Crystal record: CuBiO3 (P21/c)

The starting structure is a calculated one from the Alexandria database (agm005751596).

The geometry is from HSE06 (our DFT code, 420 eV cutoff) under symmetry constraints. Single-point runs followed with local-orbital PBEsol+U (SIESTA; U = 5.5 eV on Cu 3d). Values from r2SCAN (our DFT code) follow a separate relaxation.

Computing times, on virtual CPUs of a shared AMD EPYC server
Method | k-points | One run
HSE06 (our DFT code) | 4×4×3 | 65 s on 4 CPUs
r2SCAN (our DFT code) | 4×4×3 | 87 s on 1 CPU
PBEsol+U (SIESTA) | 4×4×3 | not given
r2SCAN+D3(BJ)-ATM (our DFT code) | 4×4×3 | 53 s on 1 CPU
HISS (our DFT code) | 2×2×2 | 86 s on 1 CPU
One run is the wall time to compute the 20-atom cell from scratch, at fixed geometry with those k-points, plus any analysis of its bands, orbitals and charges, which differs between methods.

Spin-orbit coupling is left out of the properties listed below, though the crystal holds Bi.

data_CuBiO3
_symmetry_space_group_name_H-M 'P21/c'
_symmetry_Int_Tables_number 14
_cell_length_a 6.301
_cell_length_b 5.19
_cell_length_c 8.774
_cell_angle_alpha 90
_cell_angle_beta 102.76
_cell_angle_gamma 90
loop_
_atom_site_label
_atom_site_fract_x
_atom_site_fract_y
_atom_site_fract_z
O1 0.134 0.1865 0.0566
O2 0.6822 0.3988 0.043
O3 0.5016 0.0073 0.1681
Cu1 0.4046 0.2855 0.0508
Bi1 0.1965 0.8001 0.1483

Cu has 4 O at 1.79 to 1.86 Å; Bi has 6 O at 2.16 to 2.70 Å.

At 0 K, PBEsol in our DFT code finds no imaginary vibration at the zone centre.

Property | HSE06 | r2SCAN | PBEsol+U
Band gap (eV) | 1.81 | 0.67 | 0.58
Formation energy (eV/atom) | −0.715 | −0.933 | n/a
Volume per atom (Å³) | 13.99 | 13.61 | n/a
Harmonic-mean hole mass (m_e) | n/a | 1.49 | n/a

In HSE06 the gap is indirect. The hybrid HISS in our DFT code disagrees on the band gap, giving 2.28 eV.